Relaxed structures: Sn2PtS6

In Sn2PtS6, a fraction x of the Sn atoms was replaced by Hf. Every composition used one cell of 9 atoms with 2 of these sites, and the atoms and the lattice relaxed.

Hf2PtS6 (C2/m), relaxed in rev-vdW-DF2 (VASP):
{"group": "C2/m", "cell": {"a": 13.316, "b": 3.597, "c": 8.188, "beta": 106.16}, "sites": [["Hf", "4i", 0.1619, 0.5, 0.8248], ["Pt", "2c", 0, 0, 0.5], ["S", "4i", 0.0324, 0.5, 0.321], ["S", "4i", 0.1401, 0, 0.0325], ["S", "4i", 0.1887, 0, 0.6248]]}
